Relaxed structures: Ag6Sn5

One point defect at a time was put into Ag6Sn5: Ag vacancy (12-fold site); Sn vacancy (4-fold site). The perfect cell has 33 atoms. Its lattice was held, and the atoms relaxed.

Ag6Sn5 (C2/m), relaxed in r2SCAN:
{"group": "C2/m", "cell": {"a": 7.163, "b": 11.886, "c": 5.923, "beta": 108.81}, "sites": [["Ag", "4i", 0.1655, 0.5, 0.2379], ["Ag", "8j", 0.1735, 0.3791, 0.6904], ["Sn", "2a", 0, 0, 0], ["Sn", "4g", 0, 0.2719, 0], ["Sn", "4h", 0, 0.1514, 0.5]]}

Ag6Sn5 (C2/m), relaxed in PBEsol:
{"group": "C2/m", "cell": {"a": 7.058, "b": 11.776, "c": 5.877, "beta": 109.19}, "sites": [["Ag", "4i", 0.1637, 0.5, 0.2371], ["Ag", "8j", 0.1751, 0.379, 0.6893], ["Sn", "2a", 0, 0, 0], ["Sn", "4g", 0, 0.2744, 0], ["Sn", "4h", 0, 0.1521, 0.5]]}

A neutral Ag vacancy (12-fold site) in Ag6Sn5 (C2/m), 33-atom cell, relaxed in r2SCAN:
32
Lattice="1.714 -5.9428 5.5932 1.714 5.9428 5.5932 -9.0295 0 5.6752" pbc="T T T"
Sn -0.797 -1.613 2.849
Sn -0.797 1.613 2.849
Ag -6.133 0 4.249
Sn -1.902 -3.185 5.602
Sn -1.902 3.185 5.602
Sn -1.994 0 5.7
Ag -4.71 0 6.995
Ag -7.206 -1.431 7.316
Ag -7.206 1.431 7.316
Ag -0.147 -1.457 7.404
Ag -0.147 1.457 7.404
Sn -2.827 -1.806 8.409
Sn -2.827 1.806 8.409
Ag -1.869 -4.518 9.306
Ag -1.869 4.518 9.306
Ag -5.51 -1.428 9.511
Ag -5.51 1.428 9.511
Ag 1.647 -1.467 9.558
Ag 1.647 1.467 9.558
Ag -0.918 0 9.882
Sn -3.624 -3.252 11.163
Sn -3.624 3.252 11.163
Sn -7.257 -2.652 11.418
Sn -7.257 2.652 11.418
Sn -4.101 0 11.509
Ag 0.617 0 12.402
Ag -6.687 0 12.798
Ag -2.028 -1.413 12.859
Ag -2.028 1.413 12.859
Sn -4.705 -1.92 14.113
Sn -4.705 1.92 14.113
Sn -5.455 0 16.707

A neutral Ag vacancy (12-fold site) in Ag6Sn5 (C2/m), 33-atom cell, relaxed in PBEsol:
32
Lattice="1.6645 -5.8882 5.5313 1.6645 5.8882 5.5313 -8.922 0 5.6594" pbc="T T T"
Sn -0.808 -1.673 2.828
Sn -0.808 1.673 2.828
Ag -6.068 0 4.264
Sn -1.857 -3.195 5.576
Sn -1.857 3.195 5.576
Sn -2.001 0 5.664
Ag -4.688 0 6.94
Ag -7.169 -1.419 7.276
Ag -0.185 -1.438 7.319
Ag -7.169 1.419 7.276
Ag -0.185 1.438 7.319
Sn -2.822 -1.79 8.374
Sn -2.822 1.79 8.374
Ag -1.872 -4.469 9.261
Ag -1.872 4.469 9.261
Ag -5.48 -1.416 9.42
Ag 1.599 -1.449 9.404
Ag -5.48 1.416 9.42
Ag 1.599 1.449 9.404
Ag -0.94 0 9.815
Sn -3.642 -3.246 11.099
Sn -3.642 3.246 11.099
Sn -7.215 -2.598 11.289
Sn -4.008 0 11.321
Sn -7.215 2.598 11.289
Ag 0.544 0 12.322
Ag -6.613 0 12.639
Ag -2.044 -1.404 12.765
Ag -2.044 1.404 12.765
Sn -4.672 -1.869 13.979
Sn -4.672 1.869 13.979
Sn -5.54 0 16.643

A neutral Sn vacancy (4-fold site) in Ag6Sn5 (C2/m), 33-atom cell, relaxed in r2SCAN:
{"group": "C2/m", "cell": {"a": 11.7, "b": 11.886, "c": 10.665, "beta": 105.11}, "sites": [["Ag", "4i", 0.0393, 0, 0.3121], ["Ag", "4i", 0.129, 0.5, 0.0451], ["Ag", "4i", 0.1875, 0.5, 0.6559], ["Ag", "8j", 0.0289, 0.3802, 0.7954], ["Ag", "8j", 0.1226, 0.1237, 0.5512], ["Ag", "8j", 0.2237, 0.1184, 0.102], ["Sn", "4g", 0, 0.2407, 0], ["Sn", "4h", 0, 0.3425, 0.5], ["Sn", "4i", 0.1622, 0.5, 0.3678], ["Sn", "8j", 0.1552, 0.1435, 0.8291], ["Sn", "8j", 0.172, 0.2229, 0.3186]]}

A neutral Sn vacancy (4-fold site) in Ag6Sn5 (C2/m), 33-atom cell, relaxed in PBEsol:
{"group": "C2/m", "cell": {"a": 11.553, "b": 11.776, "c": 10.566, "beta": 105.64}, "sites": [["Ag", "4i", 0.0362, 0, 0.3094], ["Ag", "4i", 0.1336, 0.5, 0.0283], ["Ag", "4i", 0.2023, 0.5, 0.6398], ["Ag", "8j", 0.0511, 0.3788, 0.7823], ["Ag", "8j", 0.1228, 0.1225, 0.5553], ["Ag", "8j", 0.2018, 0.1175, 0.1085], ["Sn", "4g", 0, 0.2671, 0], ["Sn", "4h", 0, 0.3498, 0.5], ["Sn", "4i", 0.1649, 0.5, 0.3262], ["Sn", "8j", 0.1589, 0.1469, 0.8357], ["Sn", "8j", 0.1641, 0.2258, 0.3279]]}
